Relaxed structures: IrSbTe

Biaxial strain was applied to IrSbTe in the (111) plane. Positive strain is tensile. The atoms and the rest of the lattice relaxed, so that the only stress is the imposed one.

IrSbTe (P213), relaxed in HSE06 (VASP):
{"group": "P2_13", "cell": {"a": 6.403}, "sites": [["Ir", "4a", 0.0014, 0.0014, 0.0014], ["Sb", "4a", 0.1268, 0.8732, 0.3732], ["Te", "4a", 0.1248, 0.6248, 0.8752]]}

IrSbTe (P213), relaxed in PBEsol (VASP):
{"group": "P2_13", "cell": {"a": 6.403}, "sites": [["Ir", "4a", 0.0013, 0.0013, 0.0013], ["Sb", "4a", 0.1278, 0.8722, 0.3722], ["Te", "4a", 0.1261, 0.6261, 0.8739]]}

IrSbTe (P213), -1% biaxial strain in the (111) plane, relaxed in HSE06 (VASP):
{"group": "R3", "cell": {"a": 8.965, "c": 11.168}, "sites": [["Ir", "3a", 0, 0, 0.0012], ["Ir", "9b", 0.1656, 0.8316, 0.3328], ["Sb", "3a", 0, 0, 0.6261], ["Sb", "9b", 0.0032, 0.7519, 0.1249], ["Te", "3a", 0, 0, 0.3761], ["Te", "9b", 0.0839, 0.4165, 0.5411]]}

IrSbTe (P213), -1% biaxial strain in the (111) plane, relaxed in PBEsol (VASP):
{"group": "R3", "cell": {"a": 8.964, "c": 11.175}, "sites": [["Ir", "3a", 0, 0, 0.0011], ["Ir", "9b", 0.1657, 0.8317, 0.3329], ["Sb", "3a", 0, 0, 0.627], ["Sb", "9b", 0.0046, 0.7526, 0.1246], ["Te", "3a", 0, 0, 0.375], ["Te", "9b", 0.0847, 0.4157, 0.5414]]}

IrSbTe (P213), -1% biaxial strain in the (111) plane, relaxed in r2SCAN (VASP):
{"group": "R3", "cell": {"a": 9.027, "c": 11.245}, "sites": [["Ir", "3a", 0, 0, 0.0018], ["Ir", "9b", 0.1653, 0.8309, 0.3327], ["Sb", "3a", 0, 0, 0.6262], ["Sb", "9b", 0.0033, 0.7519, 0.1249], ["Te", "3a", 0, 0, 0.3757], ["Te", "9b", 0.0841, 0.4163, 0.5413]]}

IrSbTe (P213), +1% biaxial strain in the (111) plane, relaxed in HSE06 (VASP):
{"group": "R3", "cell": {"a": 9.146, "c": 11.014}, "sites": [["Ir", "3a", 0, 0, 0.9983], ["Ir", "9b", 0.0013, 0.5022, 0.0005], ["Sb", "3a", 0, 0, 0.3726], ["Sb", "9b", 0.0838, 0.6682, 0.5427], ["Te", "3a", 0, 0, 0.6257], ["Te", "9b", 0.0837, 0.4159, 0.7912]]}

IrSbTe (P213), +1% biaxial strain in the (111) plane, relaxed in PBEsol (VASP):
{"group": "R3", "cell": {"a": 9.145, "c": 11.005}, "sites": [["Ir", "3a", 0, 0, 0.9984], ["Ir", "9b", 0.0012, 0.502, 0.0004], ["Sb", "3a", 0, 0, 0.3714], ["Sb", "9b", 0.0845, 0.6696, 0.5432], ["Te", "3a", 0, 0, 0.6271], ["Te", "9b", 0.0005, 0.2505, 0.124]]}

IrSbTe (P213), +1% biaxial strain in the (111) plane, relaxed in r2SCAN (VASP):
{"group": "R3", "cell": {"a": 9.209, "c": 11.089}, "sites": [["Ir", "3a", 0, 0, 0.9978], ["Ir", "9b", 0.0017, 0.5029, 0.0007], ["Sb", "3a", 0, 0, 0.3725], ["Sb", "9b", 0.0839, 0.6684, 0.5428], ["Te", "3a", 0, 0, 0.6261], ["Te", "9b", 0.0834, 0.4162, 0.7911]]}

IrSbTe (P213), +2% biaxial strain in the (111) plane, relaxed in HSE06 (VASP):
{"group": "R3", "cell": {"a": 9.237, "c": 10.937}, "sites": [["Ir", "3a", 0, 0, 0.9981], ["Ir", "9b", 0.0016, 0.5024, 0.0005], ["Sb", "3a", 0, 0, 0.3719], ["Sb", "9b", 0.0831, 0.6675, 0.5433], ["Te", "3a", 0, 0, 0.6267], ["Te", "9b", 0.084, 0.4153, 0.7907]]}

IrSbTe (P213), +2% biaxial strain in the (111) plane, relaxed in PBEsol (VASP):
{"group": "R3", "cell": {"a": 9.236, "c": 10.918}, "sites": [["Ir", "3a", 0, 0, 0.9981], ["Ir", "9b", 0.0015, 0.5021, 0.0004], ["Sb", "3a", 0, 0, 0.3707], ["Sb", "9b", 0.0837, 0.6689, 0.5438], ["Te", "3a", 0, 0, 0.6282], ["Te", "9b", 0.0831, 0.416, 0.7901]]}

IrSbTe (P213), +2% biaxial strain in the (111) plane, relaxed in r2SCAN (VASP):
{"group": "R3", "cell": {"a": 9.301, "c": 11.012}, "sites": [["Ir", "3a", 0, 0, 0.9975], ["Ir", "9b", 0.0021, 0.5033, 0.0007], ["Sb", "3a", 0, 0, 0.3719], ["Sb", "9b", 0.0832, 0.6677, 0.5433], ["Te", "3a", 0, 0, 0.627], ["Te", "9b", 0.0837, 0.4156, 0.7906]]}

IrSbTe (P213), +2% biaxial strain in the (111) plane, other dimensions held, relaxed in HSE06 (VASP):
{"group": "R3", "cell": {"a": 9.237, "c": 11.091}, "sites": [["Ir", "3a", 0, 0, 0.998], ["Ir", "9b", 0.0016, 0.5026, 0.0006], ["Sb", "3a", 0, 0, 0.3727], ["Sb", "9b", 0.0836, 0.6679, 0.5427], ["Te", "3a", 0, 0, 0.6256], ["Te", "9b", 0.0839, 0.4157, 0.7913]]}

IrSbTe (P213), +2% biaxial strain in the (111) plane, other dimensions held, relaxed in PBEsol (VASP):
{"group": "R3", "cell": {"a": 9.236, "c": 11.09}, "sites": [["Ir", "3a", 0, 0, 0.9981], ["Ir", "9b", 0.0014, 0.5024, 0.0005], ["Sb", "3a", 0, 0, 0.3715], ["Sb", "9b", 0.0843, 0.6694, 0.5432], ["Te", "3a", 0, 0, 0.6271], ["Te", "9b", 0.0002, 0.2504, 0.1241]]}

IrSbTe (P213), +2% biaxial strain in the (111) plane, other dimensions held, relaxed in r2SCAN (VASP):
{"group": "R3", "cell": {"a": 9.301, "c": 11.167}, "sites": [["Ir", "3a", 0, 0, 0.9973], ["Ir", "9b", 0.002, 0.5035, 0.0008], ["Sb", "3a", 0, 0, 0.3726], ["Sb", "9b", 0.0837, 0.6681, 0.5427], ["Te", "3a", 0, 0, 0.626], ["Te", "9b", 0.0836, 0.416, 0.7911]]}
